Relaxed structures: ZrTiSiGe

In ZrTiSiGe, every Zr atom was replaced by Nb, Hf or Ta. Each began in the structure of ZrTiSiGe, and the atoms and the lattice relaxed within its symmetry.

ZrTiSiGe (Pmm2), unstable to distortion according to a learned potential, relaxed in PBE (VASP):
{"group": "Pmm2", "cell": {"a": 3.774, "b": 7.521, "c": 4.879}, "sites": [["Ge", "2h", 0.5, 0.2402, 0.0111], ["Si", "2g", 0, 0.2613, 0.5939], ["Ti", "1a", 0, 0, 0.9827], ["Ti", "1d", 0.5, 0.5, 0.6099], ["Zr", "1b", 0, 0.5, 0.1158], ["Zr", "1c", 0.5, 0, 0.4875]]}

NbTiSiGe (Pmmm), relaxed in PBE (VASP):
{"group": "Pmmm", "cell": {"a": 3.618, "b": 4.655, "c": 7.587}, "sites": [["Ge", "2t", 0.5, 0.5, 0.2444], ["Nb", "1b", 0.5, 0, 0], ["Nb", "1g", 0, 0.5, 0.5], ["Si", "2q", 0, 0, 0.2549], ["Ti", "1d", 0.5, 0, 0.5], ["Ti", "1e", 0, 0.5, 0]]}

TaTiSiGe (Pmm2), unstable to distortion according to a learned potential, relaxed in PBE (VASP):
{"group": "Pmm2", "cell": {"a": 3.611, "b": 7.575, "c": 4.665}, "sites": [["Ge", "2h", 0.5, 0.2442, 0.0494], ["Si", "2g", 0, 0.255, 0.549], ["Ta", "1b", 0, 0.5, 0.0521], ["Ta", "1c", 0.5, 0, 0.5522], ["Ti", "1a", 0, 0, 0.0527], ["Ti", "1d", 0.5, 0.5, 0.5522]]}

TaTiSiGe (Pmm2), held on the lattice of ZrTiSiGe, relaxed in PBE (VASP):
{"group": "Pmm2", "cell": {"a": 3.774, "b": 7.521, "c": 4.879}, "sites": [["Ge", "2h", 0.5, 0.2447, 0.0437], ["Si", "2g", 0, 0.2543, 0.5405], ["Ta", "1b", 0, 0.5, 0.0622], ["Ta", "1c", 0.5, 0, 0.5564], ["Ti", "1a", 0, 0, 0.0589], ["Ti", "1d", 0.5, 0.5, 0.5601]]}
